Relaxed structures: K2CaCdBiSb

In K2CaCdBiSb, every Ca atom was replaced by Sr, Ba or Eu. Each began in the structure of K2CaCdBiSb, and the atoms and the lattice relaxed within its symmetry.

K2CaCdBiSb (I212121), relaxed in PBEsol (our DFT code):
{"group": "I2_12_12_1", "cell": {"a": 7.009, "b": 7.013, "c": 16.814}, "sites": [["Bi", "4c", 0, 0.25, 0.8902], ["Ca", "4b", 0.25, 0.4996, 0], ["Cd", "4b", 0.25, 0.0038, 0.5], ["K", "4c", 0, 0.25, 0.1777], ["K", "4c", 0, 0.25, 0.6741], ["Sb", "4c", 0, 0.25, 0.3953]]}

K2CaCdBiSb (I212121), relaxed in vdW-DF3-opt1 (Quantum ESPRESSO):
{"group": "I2_12_12_1", "cell": {"a": 6.981, "b": 6.984, "c": 16.693}, "sites": [["Bi", "4c", 0, 0.25, 0.3889], ["Ca", "4b", 0.25, 0.4999, 0.5], ["Cd", "4b", 0.25, 0.003, 0], ["K", "4c", 0, 0.25, 0.1743], ["K", "4c", 0, 0.25, 0.6779], ["Sb", "4c", 0, 0.25, 0.8938]]}

K2CaCdBiSb (I212121), relaxed in PBE0 (our DFT code):
{"group": "I2_12_12_1", "cell": {"a": 7.109, "b": 7.113, "c": 17.009}, "sites": [["Bi", "4c", 0, 0.25, 0.8911], ["Ca", "4b", 0.25, 0.4995, 0], ["Cd", "4b", 0.25, 0.0035, 0.5], ["K", "4c", 0, 0.25, 0.1785], ["K", "4c", 0, 0.25, 0.675], ["Sb", "4c", 0, 0.25, 0.3963]]}

K2CaCdBiSb (I212121), relaxed in optB88-vdW (CP2K):
{"group": "I2_12_12_1", "cell": {"a": 7.127, "b": 7.133, "c": 17.061}, "sites": [["Bi", "4c", 0, 0.25, 0.8882], ["Ca", "4b", 0.25, 0.4982, 0.5], ["Cd", "4b", 0.25, 0.0022, 0.5], ["K", "4c", 0, 0.25, 0.1786], ["K", "4c", 0, 0.25, 0.6743], ["Sb", "4c", 0, 0.25, 0.3932]]}

K2SrCdBiSb (I212121), relaxed in r2SCAN (our DFT code):
{"group": "I2_12_12_1", "cell": {"a": 7.278, "b": 7.283, "c": 17.146}, "sites": [["Bi", "4c", 0, 0.25, 0.8869], ["Cd", "4b", 0.25, 0.0048, 0.5], ["K", "4c", 0, 0.25, 0.1799], ["K", "4c", 0, 0.25, 0.6751], ["Sb", "4c", 0, 0.25, 0.393], ["Sr", "4b", 0.25, 0.4974, 0]]}

K2SrCdBiSb (I212121), relaxed in HSE06 (our DFT code):
{"group": "I2_12_12_1", "cell": {"a": 7.294, "b": 7.299, "c": 17.187}, "sites": [["Bi", "4c", 0, 0.25, 0.8879], ["Cd", "4b", 0.25, 0.0047, 0.5], ["K", "4c", 0, 0.25, 0.1804], ["K", "4c", 0, 0.25, 0.6757], ["Sb", "4c", 0, 0.25, 0.3938], ["Sr", "4b", 0.25, 0.4978, 0]]}

K2BaCdBiSb (I212121), relaxed in vdW-DF3-opt1 (Quantum ESPRESSO):
{"group": "I2_12_12_1", "cell": {"a": 7.351, "b": 7.357, "c": 17.043}, "sites": [["Ba", "4b", 0.25, 0.4963, 0], ["Bi", "4c", 0, 0.25, 0.881], ["Cd", "4b", 0.25, 0.0056, 0.5], ["K", "4c", 0, 0.25, 0.18], ["K", "4c", 0, 0.25, 0.6737], ["Sb", "4c", 0, 0.25, 0.388]]}

K2BaCdBiSb (I212121), relaxed in r2SCAN (our DFT code):
{"group": "I2_12_12_1", "cell": {"a": 7.492, "b": 7.501, "c": 17.31}, "sites": [["Ba", "4b", 0.25, 0.4942, 0.5], ["Bi", "4c", 0, 0.25, 0.3824], ["Cd", "4b", 0.25, 0.0081, 0], ["K", "4c", 0, 0.25, 0.1746], ["K", "4c", 0, 0.25, 0.6816], ["Sb", "4c", 0, 0.25, 0.8909]]}

K2BaCdBiSb (I212121), relaxed in PBE0 (our DFT code):
{"group": "I2_12_12_1", "cell": {"a": 7.496, "b": 7.504, "c": 17.321}, "sites": [["Ba", "4b", 0.25, 0.4962, 0], ["Bi", "4c", 0, 0.25, 0.8841], ["Cd", "4b", 0.25, 0.0065, 0.5], ["K", "4c", 0, 0.25, 0.182], ["K", "4c", 0, 0.25, 0.6759], ["Sb", "4c", 0, 0.25, 0.3914]]}

K2BaCdBiSb (I212121), relaxed in HSE06 (our DFT code):
{"group": "I2_12_12_1", "cell": {"a": 7.506, "b": 7.515, "c": 17.341}, "sites": [["Ba", "4b", 0.25, 0.4949, 0], ["Bi", "4c", 0, 0.25, 0.884], ["Cd", "4b", 0.25, 0.0078, 0.5], ["K", "4c", 0, 0.25, 0.1824], ["K", "4c", 0, 0.25, 0.6757], ["Sb", "4c", 0, 0.25, 0.392]]}

K2BaCdBiSb (I212121), relaxed in optB88-vdW (CP2K):
{"group": "I2_12_12_1", "cell": {"a": 7.511, "b": 7.519, "c": 17.5}, "sites": [["Ba", "4b", 0.25, 0.4978, 0], ["Bi", "4c", 0, 0.25, 0.88], ["Cd", "4b", 0.25, 0.0044, 0.5], ["K", "4c", 0, 0.25, 0.1811], ["K", "4c", 0, 0.25, 0.6742], ["Sb", "4c", 0, 0.25, 0.3867]]}

K2EuCdBiSb (I212121), spin-polarized, relaxed in r2SCAN (our DFT code):
{"group": "I2_12_12_1", "cell": {"a": 7.201, "b": 7.205, "c": 17.101}, "sites": [["Bi", "4c", 0, 0.25, 0.8887], ["Cd", "4b", 0.25, 0.0037, 0.5], ["Eu", "4b", 0.25, 0.4987, 0], ["K", "4c", 0, 0.25, 0.1792], ["K", "4c", 0, 0.25, 0.6751], ["Sb", "4c", 0, 0.25, 0.3944]]}

K2EuCdBiSb (I212121), spin-polarized, relaxed in HSE06 (our DFT code):
{"group": "I2_12_12_1", "cell": {"a": 7.252, "b": 7.256, "c": 17.122}, "sites": [["Bi", "4c", 0, 0.25, 0.8889], ["Cd", "4b", 0.25, 0.004, 0.5], ["Eu", "4b", 0.25, 0.4986, 0], ["K", "4c", 0, 0.25, 0.1796], ["K", "4c", 0, 0.25, 0.6754], ["Sb", "4c", 0, 0.25, 0.3946]]}

K2SrCdBiSb (I212121), held on the lattice of K2CaCdBiSb, relaxed in PBEsol (our DFT code):
{"group": "I2_12_12_1", "cell": {"a": 7.009, "b": 7.013, "c": 16.814}, "sites": [["Bi", "4c", 0, 0.25, 0.8841], ["Cd", "4b", 0.25, 0.0045, 0.5], ["K", "4c", 0, 0.25, 0.1802], ["K", "4c", 0, 0.25, 0.6753], ["Sb", "4c", 0, 0.25, 0.3901], ["Sr", "4b", 0.25, 0.4973, 0]]}

K2SrCdBiSb (I212121), held on the lattice of K2CaCdBiSb, relaxed in r2SCAN (our DFT code):
{"group": "I2_12_12_1", "cell": {"a": 7.101, "b": 7.105, "c": 16.946}, "sites": [["Bi", "4c", 0, 0.25, 0.8844], ["Cd", "4b", 0.25, 0.0044, 0.5], ["K", "4c", 0, 0.25, 0.1805], ["K", "4c", 0, 0.25, 0.6756], ["Sb", "4c", 0, 0.25, 0.3903], ["Sr", "4b", 0.25, 0.4971, 0]]}

K2SrCdBiSb (I212121), held on the lattice of K2CaCdBiSb, relaxed in HSE06 (our DFT code):
{"group": "I2_12_12_1", "cell": {"a": 7.116, "b": 7.121, "c": 17.015}, "sites": [["Bi", "4c", 0, 0.25, 0.8855], ["Cd", "4b", 0.25, 0.0043, 0.5], ["K", "4c", 0, 0.25, 0.181], ["K", "4c", 0, 0.25, 0.6763], ["Sb", "4c", 0, 0.25, 0.3912], ["Sr", "4b", 0.25, 0.4976, 0]]}
